Crystal record: Sn7Ge (I-42m)

Sn7Ge was modelled from Sn (I41/amd) by replacing 12.5% of the Sn by Ge in an ordered pattern.

We optimised the atoms and lattice with plane-wave PBEsol, keeping the symmetry. For comparison we relaxed it with the hybrid HSE06, the machine-learned potential PET-OMat-S and r2SCAN.

Computing times, on virtual CPUs of a shared AMD EPYC server
Method | k-points | One run
PBEsol | 7×7×7 | 75 s on 1 CPU
r2SCAN | 7×7×7 | 61 s on 1 CPU
HISS | 6×6×6 | 79 s on 8 CPUs
HSE06 | 6×6×6 | 68 s on 8 CPUs
PET-OMat-S | n/a | under 1 s on 1 CPU
One run is the wall time to compute the 8-atom cell from scratch, at fixed geometry with those k-points, plus any analysis of its bands, orbitals and charges, which differs between methods.

HSE06 tends to make a metal's bands too wide and its moments too large, so a GGA is often nearer to measurement. The density of states is a broadened average over interpolated bands, and can be 20% or more from the value at the Fermi level itself.

The crystal is tetragonal (I-42m). Its primitive cell in fractional coordinates:
a, b, c = 6.305, 6.541, 6.541 Å; α, β, γ = 76.57°, 118.81°, 118.81°
Ge 0.625 0.5 0
Sn 0.875 0 0.5
Sn 0.125 0.5 0
Sn 0.375 0 0.5
Sn 0.9801 0.9767 0
Sn 0.2699 0.5 0.5233
Sn 0.5034 0.0233 0
Sn 0.7466 0.5 0.4767

Method | Formation energy (eV/atom) | Volume per atom (Å³) | Density of states within 0.4 eV of E_F (states/eV per atom)
PBEsol | 0.009 | 25.89 | 0.49
HSE06 | 0.151 | 26.26 | 0.41
PET-OMat-S | 0.059 | 27.23 | n/a
r2SCAN | 0.167 | 26.55 | 0.46

It has no band gap in PBEsol, and the states at the Fermi level are mainly Sn p. It has none in HISS or HSE06 either.

At 0 K, PBEsol finds a vibration that is very soft or unstable. Its PBEsol energy of mixing from Sn and Ge in the I41/amd structure is +12 meV/atom.